Relaxed structures: Fe4Co

A uniaxial stress strained Fe4Co along [010]. Positive strain is tensile. Indices refer to the conventional cell of the ordered crystal (Fmmm). On the cubic axes of the simpler crystal in which Fe and Co aren't told apart, [010] is of the type <110>. The atoms and the rest of the lattice relaxed, so that the only stress is the imposed one.

Fe4Co (Fmmm), spin-polarized, relaxed in PBE (VASP):
{"group": "Fmmm", "cell": {"a": 2.839, "b": 4.019, "c": 20.124}, "sites": [["Co", "4a", 0, 0, 0], ["Fe", "8i", 0, 0, 0.1997], ["Fe", "8i", 0, 0, 0.4008]]}

Fe4Co (Fmmm), -2% uniaxial strain along [010], spin-polarized, relaxed in PBE (VASP):
{"group": "Fmmm", "cell": {"a": 2.868, "b": 3.939, "c": 20.159}, "sites": [["Co", "4a", 0, 0, 0], ["Fe", "8i", 0, 0, 0.1996], ["Fe", "8i", 0, 0, 0.4009]]}

Fe4Co (Fmmm), -1% uniaxial strain along [010], spin-polarized, relaxed in PBE (VASP):
{"group": "Fmmm", "cell": {"a": 2.852, "b": 3.979, "c": 20.142}, "sites": [["Co", "4a", 0, 0, 0], ["Fe", "8i", 0, 0, 0.1997], ["Fe", "8i", 0, 0, 0.4008]]}

Fe4Co (Fmmm), +1% uniaxial strain along [010], spin-polarized, relaxed in PBE (VASP):
{"group": "Fmmm", "cell": {"a": 2.826, "b": 4.06, "c": 20.108}, "sites": [["Co", "4a", 0, 0, 0], ["Fe", "8i", 0, 0, 0.1997], ["Fe", "8i", 0, 0, 0.4008]]}

Fe4Co (Fmmm), +2% uniaxial strain along [010], spin-polarized, relaxed in PBE (VASP):
{"group": "Fmmm", "cell": {"a": 2.814, "b": 4.1, "c": 20.092}, "sites": [["Co", "4a", 0, 0, 0], ["Fe", "8i", 0, 0, 0.1998], ["Fe", "8i", 0, 0, 0.4008]]}

Fe4Co (Fmmm), +2% uniaxial strain along [010], other dimensions held, spin-polarized, relaxed in PBE (VASP):
{"group": "Fmmm", "cell": {"a": 2.839, "b": 4.1, "c": 20.124}, "sites": [["Co", "4a", 0, 0, 0], ["Fe", "8i", 0, 0, 0.1997], ["Fe", "8i", 0, 0, 0.4009]]}
